Computed properties of Li4PbN2 (I41/amd)

Li4PbN2 was derived from Li4SrN2 (C2/c) by replacing Sr by Pb.

Structure relaxed by PBEsol in the program Quantum ESPRESSO. Also run on that structure: the hybrid HSEsol (VASP) and r2SCAN (VASP). Relaxed separately: the machine-learned potential MACE-MPA-0.

Computing times, on virtual CPUs of a shared server
Method | k-points | One run
PBEsol (Quantum ESPRESSO) | 7×7×7 | 2.7 min on 4 CPUs
r2SCAN (VASP) | 7×7×7 | not given
HSEsol (VASP) | 4×4×4 | not given
MACE-MPA-0 | n/a | under 1 s on 1 CPU
One run is the wall time to compute the 14-atom cell from scratch, at fixed geometry with those k-points, plus any analysis of its bands, orbitals and charges, which differs between methods.

A machine-learned potential finds that this structure, once disturbed, distorts and gains at least 36 meV per atom. The HSEsol k-mesh misses a band edge, which was reached by a step of 0.11 eV along the PBEsol bands. Spin-orbit coupling is left out of the properties listed below, though the crystal holds Pb.

Property | Method and value
Band gap (eV) | PBEsol gives 0.18, HSEsol gives 0.66, r2SCAN gives 0.46
Formation energy (eV/atom) | PBEsol gives −0.157, MACE-MPA-0 gives −0.165
Volume per atom (Å³) | PBEsol gives 13.64, MACE-MPA-0 gives 13.70

At 0 K, MACE-MPA-0 finds it unstable against strain.

The crystal is tetragonal, I41/amd (No. 141, origin choice 1), with a = 3.784 Å, c = 26.668 Å. Its sites are Li 8e (0, 0, 0.1020), 8e (0, 0, 0.4334); N 8e (0, 0, 0.1792); Pb 4a (0, 0, 0).